Relaxed structures: Ba2Ca2PBiO

One point defect at a time was put into Ba2Ca2PBiO: P vacancy; Ba vacancy (14-fold site); Ca interstitial. The perfect cell has 35 atoms. Its lattice was held, and the atoms relaxed.

A neutral P vacancy in Ba2Ca2PBiO (I4mm), 35-atom cell, spin-polarized, relaxed in r2SCAN:
{"group": "I4", "cell": {"a": 10.709, "c": 17.527}, "sites": [["Ba", "2a", 0, 0, 0.335], ["Ba", "2a", 0, 0, 0.9994], ["Ba", "8c", 0.1016, 0.701, 0.8444], ["Ba", "8c", 0.1042, 0.689, 0.4994], ["Bi", "2a", 0, 0, 0.7871], ["Bi", "8c", 0.0992, 0.699, 0.2904], ["Ca", "4b", 0, 0.5, 0.1573], ["Ca", "8c", 0.0992, 0.2001, 0.1563], ["Ca", "8c", 0.1025, 0.2051, 0.6585], ["O", "2a", 0, 0, 0.1534], ["O", "8c", 0.0995, 0.7015, 0.6495], ["P", "8c", 0.1006, 0.7, 0.0416]]}

A neutral P vacancy in Ba2Ca2PBiO (I4mm), 35-atom cell, spin-polarized, relaxed in PBEsol:
{"group": "I4", "cell": {"a": 10.586, "c": 17.32}, "sites": [["Ba", "2a", 0, 0, 0.3365], ["Ba", "2a", 0, 0, 0.9992], ["Ba", "8c", 0.1014, 0.7013, 0.8452], ["Ba", "8c", 0.1049, 0.6881, 0.499], ["Bi", "2a", 0, 0, 0.7876], ["Bi", "8c", 0.0991, 0.6992, 0.2908], ["Ca", "4b", 0, 0.5, 0.1573], ["Ca", "8c", 0.0993, 0.1999, 0.1564], ["Ca", "8c", 0.1023, 0.2049, 0.658], ["O", "2a", 0, 0, 0.1528], ["O", "8c", 0.0995, 0.7016, 0.649], ["P", "8c", 0.1005, 0.6999, 0.0413]]}

A neutral Ba vacancy (14-fold site) in Ba2Ca2PBiO (I4mm), 35-atom cell, spin-polarized, relaxed in r2SCAN:
{"group": "I4", "cell": {"a": 10.709, "c": 17.527}, "sites": [["Ba", "2a", 0, 0, 0.9196], ["Ba", "8c", 0.0984, 0.7004, 0.1015], ["Ba", "8c", 0.1009, 0.7062, 0.4472], ["Bi", "2a", 0, 0, 0.3821], ["Bi", "8c", 0.0979, 0.6963, 0.8931], ["Ca", "4b", 0, 0.5, 0.2568], ["Ca", "8c", 0.0963, 0.1962, 0.745], ["Ca", "8c", 0.1024, 0.2053, 0.2564], ["O", "2a", 0, 0, 0.7698], ["O", "8c", 0.1041, 0.6989, 0.2517], ["P", "2a", 0, 0, 0.1538], ["P", "8c", 0.1042, 0.6886, 0.643]]}

A neutral Ba vacancy (14-fold site) in Ba2Ca2PBiO (I4mm), 35-atom cell, spin-polarized, relaxed in PBEsol:
{"group": "I4", "cell": {"a": 10.586, "c": 17.32}, "sites": [["Ba", "2a", 0, 0, 0.9213], ["Ba", "8c", 0.0979, 0.7032, 0.1008], ["Ba", "8c", 0.1003, 0.7076, 0.4487], ["Bi", "2a", 0, 0, 0.3876], ["Bi", "8c", 0.0974, 0.696, 0.8921], ["Ca", "4b", 0, 0.5, 0.256], ["Ca", "8c", 0.0977, 0.1963, 0.7454], ["Ca", "8c", 0.1, 0.2022, 0.2568], ["O", "2a", 0, 0, 0.7702], ["O", "8c", 0.1042, 0.7, 0.2512], ["P", "2a", 0, 0, 0.1475], ["P", "8c", 0.1045, 0.6873, 0.6431]]}

A neutral Ca interstitial in Ba2Ca2PBiO (I4mm), 35-atom cell, spin-polarized, relaxed in r2SCAN:
36
Lattice="-9.5783 -4.7892 0 4.7892 -9.5783 0 -7.1838 2.3946 8.7637" pbc="T T T"
Ba -0.547 -9.502 0.046
Ba -9.031 -4.865 0.046
P 2.381 -7.28 0.562
P -2.381 -2.298 0.562
P -2.395 -11.973 0.835
P -7.102 -7.256 0.824
P -2.476 -7.112 0.824
O 0 -4.789 2.622
Ca -2.395 0 2.612
Ca -4.777 -12.049 2.692
Ca -7.183 -9.616 2.712
O -0.08 -9.546 2.667
Ca -4.789 -7.184 2.75
O -9.499 -4.822 2.667
Ca -2.395 -4.751 2.712
Ca -4.801 -2.318 2.692
O -4.808 -9.629 2.756
Ca -9.529 -7.176 2.765
Ca -0.05 -7.191 2.765
O -4.77 -4.739 2.756
Ca -2.452 -9.585 2.875
Ca -7.126 -4.783 2.875
Bi -7.233 -12.043 4.992
Bi -2.346 -2.325 4.992
Bi -7.184 -2.395 5.09
Bi -7.109 -7.179 5.212
Bi -2.469 -7.188 5.212
Ba -4.852 -9.796 5.702
Ba -4.726 -4.571 5.702
Ba -9.578 -9.578 6.018
Ba -9.598 -4.809 6.015
Ba -4.77 0.019 6.015
Ca -4.789 -7.184 7.645
Ba -11.944 -7.218 8.733
Ba -12.002 -2.36 8.733
Ba -7.184 -2.395 8.741

A neutral Ca interstitial in Ba2Ca2PBiO (I4mm), 35-atom cell, spin-polarized, relaxed in PBEsol:
36
Lattice="-9.4681 -4.7341 0 4.7341 -9.4681 0 -7.1011 2.367 8.6602" pbc="T T T"
Ba -0.496 -9.395 0.067
Ba -8.972 -4.807 0.067
P 2.347 -7.197 0.597
P -2.347 -2.271 0.597
P -2.367 -11.835 0.778
P -7.019 -7.155 0.78
P -2.449 -7.047 0.78
O -0.068 -9.445 2.638
O -9.4 -4.757 2.638
O 0 -4.734 2.603
Ca -2.367 0 2.599
Ca -4.738 -11.902 2.659
Ca -7.115 -9.508 2.682
O -4.763 -9.514 2.705
Ca -9.421 -7.092 2.732
Ca -4.734 -7.101 2.711
Ca -0.047 -7.11 2.732
O -4.705 -4.688 2.705
Ca -2.353 -4.695 2.682
Ca -4.73 -2.3 2.659
Ca -2.427 -9.478 2.811
Ca -7.041 -4.724 2.811
Bi -7.172 -11.907 4.979
Bi -7.101 -2.367 5.011
Bi -2.296 -2.295 4.979
Bi -7.043 -7.092 5.142
Bi -2.425 -7.11 5.142
Ba -4.788 -9.666 5.634
Ba -4.68 -4.536 5.634
Ba -9.468 -9.468 5.94
Ba -9.469 -4.703 5.952
Ba -4.734 -0.031 5.952
Ca -4.734 -7.101 7.536
Ba -11.854 -7.138 8.641
Ba -7.101 -2.367 8.626
Ba -11.816 -2.33 8.641
